Relaxed structures: VMnIrNi

In VMnIrNi, every V atom was replaced by Ti, Nb, Mo or Ta. Each began in the structure of VMnIrNi, and the atoms and the lattice relaxed within its symmetry.

TiMnIrNi (Pmmm), spin-polarized, not the ground state, relaxed in PBEsol (doubtful: it relaxed to a cell whose proportions differ from the given one's by over 8%):
{"group": "Pmmm", "cell": {"a": 3.625, "b": 3.717, "c": 3.784}, "sites": [["Ir", "1f", 0.5, 0.5, 0], ["Mn", "1g", 0, 0.5, 0.5], ["Ni", "1d", 0.5, 0, 0.5], ["Ti", "1a", 0, 0, 0]]}

TiMnIrNi (Pmmm), spin-polarized, not the ground state, relaxed in r2SCAN+rVV10:
{"group": "Pmmm", "cell": {"a": 3.496, "b": 3.837, "c": 3.98}, "sites": [["Ir", "1f", 0.5, 0.5, 0], ["Mn", "1g", 0, 0.5, 0.5], ["Ni", "1d", 0.5, 0, 0.5], ["Ti", "1a", 0, 0, 0]]}

NbMnIrNi (Pmmm), spin-polarized, relaxed in PBEsol:
{"group": "Pmmm", "cell": {"a": 3.713, "b": 3.722, "c": 3.802}, "sites": [["Ir", "1g", 0, 0.5, 0.5], ["Mn", "1f", 0.5, 0.5, 0], ["Nb", "1a", 0, 0, 0], ["Ni", "1d", 0.5, 0, 0.5]]}

NbMnIrNi (Pmmm), spin-polarized, relaxed in r2SCAN+rVV10:
{"group": "Pmmm", "cell": {"a": 3.739, "b": 3.793, "c": 3.855}, "sites": [["Ir", "1f", 0.5, 0.5, 0], ["Mn", "1g", 0, 0.5, 0.5], ["Nb", "1a", 0, 0, 0], ["Ni", "1d", 0.5, 0, 0.5]]}

MoMnIrNi (Pmmm), spin-polarized, relaxed in PBEsol (doubtful):
{"group": "Pmmm", "cell": {"a": 3.636, "b": 3.679, "c": 3.792}, "sites": [["Ir", "1g", 0, 0.5, 0.5], ["Mn", "1f", 0.5, 0.5, 0], ["Mo", "1a", 0, 0, 0], ["Ni", "1d", 0.5, 0, 0.5]]}

MoMnIrNi (Pmmm), spin-polarized, relaxed in r2SCAN+rVV10 (doubtful):
{"group": "Pmmm", "cell": {"a": 3.707, "b": 3.735, "c": 3.778}, "sites": [["Ir", "1g", 0, 0.5, 0.5], ["Mn", "1f", 0.5, 0.5, 0], ["Mo", "1a", 0, 0, 0], ["Ni", "1d", 0.5, 0, 0.5]]}

TaMnIrNi (Pmmm), spin-polarized, relaxed in r2SCAN:
{"group": "Pmmm", "cell": {"a": 3.731, "b": 3.805, "c": 3.871}, "sites": [["Ir", "1f", 0.5, 0.5, 0], ["Mn", "1g", 0, 0.5, 0.5], ["Ni", "1d", 0.5, 0, 0.5], ["Ta", "1a", 0, 0, 0]]}

TaMnIrNi (Pmmm), spin-polarized, relaxed in r2SCAN+rVV10:
{"group": "Pmmm", "cell": {"a": 3.726, "b": 3.793, "c": 3.849}, "sites": [["Ir", "1f", 0.5, 0.5, 0], ["Mn", "1g", 0, 0.5, 0.5], ["Ni", "1d", 0.5, 0, 0.5], ["Ta", "1a", 0, 0, 0]]}

TaMnIrNi (Pmmm), held on the lattice of VMnIrNi, spin-polarized, relaxed in r2SCAN:
{"group": "Pmmm", "cell": {"a": 3.653, "b": 3.672, "c": 3.808}, "sites": [["Ir", "1f", 0.5, 0.5, 0], ["Mn", "1g", 0, 0.5, 0.5], ["Ni", "1d", 0.5, 0, 0.5], ["Ta", "1a", 0, 0, 0]]}

TaMnIrNi (Pmmm), held on the lattice of VMnIrNi, spin-polarized, relaxed in r2SCAN+rVV10:
{"group": "Pmmm", "cell": {"a": 3.647, "b": 3.657, "c": 3.786}, "sites": [["Ir", "1f", 0.5, 0.5, 0], ["Mn", "1g", 0, 0.5, 0.5], ["Ni", "1d", 0.5, 0, 0.5], ["Ta", "1a", 0, 0, 0]]}
